Relaxed structures: Mg2BeCd2Te5

In Mg2BeCd2Te5, one Te atom in 15 (site 3 of 5) was replaced by S, As or Sb. All runs used one cell of 30 atoms, in which the atoms and the lattice relaxed.

Mg2BeCd2Te5 (Cm), relaxed in r2SCAN (VASP):
{"group": "Cm", "cell": {"a": 7.749, "b": 4.474, "c": 18.693, "beta": 97.96}, "sites": [["Be", "2a", 0.0009, 0, 0.003], ["Cd", "2a", 0.1044, 0.5, 0.8133], ["Cd", "2a", 0.2994, 0.5, 0.3982], ["Mg", "2a", 0.2014, 0, 0.6036], ["Mg", "2a", 0.3964, 0, 0.1887], ["Te", "2a", 0.0451, 0, 0.1349], ["Te", "2a", 0.1551, 0.5, 0.9657], ["Te", "2a", 0.2512, 0, 0.7537], ["Te", "2a", 0.3502, 0.5, 0.5502], ["Te", "2a", 0.4461, 0, 0.3388]]}

Mg2BeCd2Te5 (Cm), relaxed in PBE (Quantum ESPRESSO):
{"group": "Cm", "cell": {"a": 7.808, "b": 4.508, "c": 18.832, "beta": 97.97}, "sites": [["Be", "2a", 0.0011, 0, 0.0032], ["Cd", "2a", 0.1045, 0.5, 0.8138], ["Cd", "2a", 0.299, 0.5, 0.3978], ["Mg", "2a", 0.2014, 0, 0.6037], ["Mg", "2a", 0.3963, 0, 0.1881], ["Te", "2a", 0.045, 0, 0.1343], ["Te", "2a", 0.1555, 0.5, 0.9667], ["Te", "2a", 0.2512, 0, 0.754], ["Te", "2a", 0.3502, 0.5, 0.5502], ["Te", "2a", 0.4457, 0, 0.3383]]}

S substituting for Te (site 3 of 5) in Mg2BeCd2Te5 (Cm), 1 in 15, relaxed in r2SCAN (VASP):
30
Lattice="-0.0003 7.6809 0.0006 6.6517 -3.8407 0.0006 -2.2195 -1.2814 -18.3554" pbc="T T T"
Te 4.432 -2.556 -17.699
Te 2.21 1.276 -17.708
Te 0.002 5.116 -17.699
Cd 4.432 -2.56 -14.877
Cd 2.213 1.278 -14.886
Cd -0.001 5.118 -14.877
Te -0.013 -0.007 -13.747
Te 4.43 0.014 -13.747
Te 2.227 3.83 -13.747
Mg -0.197 -0.114 -10.968
Mg 4.433 0.227 -10.968
Mg 2.413 3.726 -10.968
Te 2.216 -1.281 -10.146
Te -0.001 2.56 -10.146
S 4.434 2.56 -10.132
Cd 4.432 2.559 -7.544
Cd 2.215 -1.282 -7.351
Cd -0.002 2.559 -7.351
Te 4.433 -2.61 -6.288
Te 2.256 1.302 -6.288
Te -0.044 5.143 -6.288
Mg 4.436 -2.579 -3.509
Mg 2.233 1.289 -3.509
Mg -0.015 5.132 -3.509
Te 0.012 0.007 -2.484
Te 4.435 -0.013 -2.49
Te 2.206 3.848 -2.49
Be 0.004 0.002 -0.038
Be 4.434 -0.005 -0.045
Be 2.213 3.843 -0.045

S substituting for Te (site 3 of 5) in Mg2BeCd2Te5 (Cm), 1 in 15, relaxed in PBE (Quantum ESPRESSO):
30
Lattice="-0.0002 7.7393 0.0008 6.7023 -3.8698 0.0008 -2.2374 -1.2917 -18.4867" pbc="T T T"
Te 2.226 1.285 -17.85
Te 4.465 -2.577 -17.841
Te 0.001 5.155 -17.841
Cd 4.465 -2.585 -14.992
Cd 2.234 1.29 -15
Cd -0.006 5.159 -14.992
Te -0.011 -0.007 -13.85
Te 4.463 0.011 -13.849
Te 2.241 3.86 -13.849
Mg -0.2 -0.116 -11.049
Mg 4.467 0.231 -11.048
Mg 2.433 3.753 -11.048
Te 2.233 -1.291 -10.224
Te -0.001 2.58 -10.224
S 4.467 2.579 -10.2
Cd 4.465 2.578 -7.591
Cd 2.232 -1.292 -7.402
Cd -0.003 2.578 -7.402
Te 4.465 -2.629 -6.326
Te 2.271 1.311 -6.326
Te -0.044 5.181 -6.326
Mg 4.47 -2.6 -3.523
Mg 2.251 1.3 -3.523
Mg -0.017 5.171 -3.523
Te 0.013 0.007 -2.49
Te 4.469 -0.014 -2.495
Te 2.222 3.877 -2.495
Be 0.004 0.002 -0.041
Be 4.468 -0.005 -0.047
Be 2.23 3.872 -0.047

As substituting for Te (site 3 of 5) in Mg2BeCd2Te5 (Cm), 1 in 15, relaxed in r2SCAN (VASP):
30
Lattice="-0.0073 7.6744 0.0014 6.6426 -3.8435 0.0014 -2.2173 -1.2801 -18.5459" pbc="T T T"
Te 4.421 -2.567 -17.893
Te 2.205 1.273 -17.899
Te -0.012 5.112 -17.893
Cd 4.424 -2.58 -15.075
Cd 2.221 1.282 -15.08
Cd -0.022 5.122 -15.075
Te 0.002 0.001 -13.922
Te 4.417 -0.019 -13.921
Te 2.192 3.835 -13.921
Mg -0.137 -0.079 -11.097
Mg 4.428 0.151 -11.096
Mg 2.344 3.759 -11.096
As 4.417 2.55 -10.272
Te 2.21 -1.282 -10.192
Te -0.005 2.555 -10.192
Cd 4.423 2.553 -7.729
Cd 2.213 -1.282 -7.392
Cd -0.004 2.558 -7.392
Te 4.424 -2.635 -6.3
Te 2.268 1.309 -6.3
Te -0.069 5.149 -6.3
Mg 4.431 -2.57 -3.527
Mg 2.224 1.284 -3.527
Mg -0.01 5.123 -3.527
Te 0.007 0.004 -2.492
Te 4.427 -0.011 -2.489
Te 2.204 3.839 -2.489
Be 0.001 0.001 -0.053
Be 4.424 -0.009 -0.049
Be 2.205 3.836 -0.049

As substituting for Te (site 3 of 5) in Mg2BeCd2Te5 (Cm), 1 in 15, relaxed in PBE (Quantum ESPRESSO):
30
Lattice="-0.0067 7.7316 0.0018 6.6924 -3.8716 0.0018 -2.2358 -1.2909 -18.689" pbc="T T T"
Te 2.221 1.282 -18.055
Te 4.453 -2.587 -18.049
Te -0.014 5.15 -18.049
Cd 4.456 -2.602 -15.204
Cd 2.238 1.292 -15.209
Cd -0.026 5.16 -15.204
Te 0.002 0.001 -14.034
Te 4.449 -0.021 -14.033
Te 2.206 3.863 -14.033
Mg -0.129 -0.074 -11.183
Mg 4.461 0.141 -11.183
Mg 2.352 3.792 -11.183
As 4.451 2.57 -10.367
Te 2.226 -1.291 -10.26
Te -0.005 2.574 -10.26
Cd 4.455 2.572 -7.801
Cd 2.229 -1.293 -7.43
Cd -0.005 2.576 -7.43
Te 4.456 -2.664 -6.338
Te 2.292 1.323 -6.339
Te -0.079 5.191 -6.338
Mg 4.464 -2.59 -3.543
Mg 2.242 1.294 -3.543
Mg -0.011 5.161 -3.543
Te 0.008 0.005 -2.5
Te 4.461 -0.011 -2.496
Te 2.221 3.869 -2.496
Be 0.002 0.001 -0.057
Be 4.458 -0.008 -0.053
Be 2.222 3.865 -0.053

Sb substituting for Te (site 3 of 5) in Mg2BeCd2Te5 (Cm), 1 in 15, relaxed in r2SCAN (VASP):
30
Lattice="-0.0016 7.7148 0.0015 6.6804 -3.8588 0.0015 -2.2325 -1.2889 -18.6581" pbc="T T T"
Te 4.447 -2.579 -18.019
Te 2.222 1.283 -18.019
Te -0.01 5.141 -18.019
Cd 4.447 -2.593 -15.2
Cd 2.235 1.29 -15.199
Cd -0.022 5.148 -15.2
Te 0.007 0.004 -14.073
Te 4.446 -0.022 -14.073
Te 2.204 3.861 -14.073
Mg -0.007 -0.004 -11.286
Mg 4.453 0.002 -11.285
Mg 2.228 3.855 -11.285
Sb 4.447 2.568 -10.264
Te 2.224 -1.287 -10.219
Te -0.002 2.569 -10.219
Cd 4.45 2.569 -7.549
Cd 2.224 -1.288 -7.39
Cd -0.004 2.57 -7.39
Te 4.45 -2.6 -6.288
Te 2.244 1.296 -6.288
Te -0.027 5.153 -6.288
Mg 4.454 -2.57 -3.514
Mg 2.228 1.286 -3.515
Mg 0.002 5.143 -3.514
Te 0 0 -2.501
Te 4.454 0.001 -2.495
Te 2.228 3.857 -2.495
Be 0 0 -0.062
Be 4.453 -0.001 -0.056
Be 2.225 3.857 -0.056

Sb substituting for Te (site 3 of 5) in Mg2BeCd2Te5 (Cm), 1 in 15, relaxed in PBE (Quantum ESPRESSO):
30
Lattice="-0.0016 7.7719 0.0018 6.7299 -3.8873 0.0018 -2.2502 -1.2991 -18.793" pbc="T T T"
Te 4.478 -2.599 -18.166
Te 2.237 1.292 -18.166
Te -0.012 5.178 -18.166
Cd 4.479 -2.614 -15.319
Cd 2.251 1.299 -15.319
Cd -0.024 5.186 -15.319
Te 0.007 0.004 -14.179
Te 4.478 -0.024 -14.178
Te 2.218 3.89 -14.178
Mg -0.003 -0.002 -11.366
Mg 4.485 -0.001 -11.365
Mg 2.242 3.884 -11.365
Sb 4.482 2.588 -10.353
Te 2.241 -1.297 -10.287
Te -0.003 2.589 -10.287
Cd 4.483 2.588 -7.616
Cd 2.239 -1.298 -7.428
Cd -0.005 2.588 -7.428
Te 4.482 -2.627 -6.325
Te 2.267 1.309 -6.326
Te -0.034 5.195 -6.325
Mg 4.487 -2.589 -3.53
Mg 2.244 1.296 -3.53
Mg 0.002 5.18 -3.53
Te 0 0 -2.508
Te 4.487 0.001 -2.501
Te 2.244 3.886 -2.501
Be 0 0 -0.066
Be 4.485 -0.002 -0.059
Be 2.241 3.885 -0.059
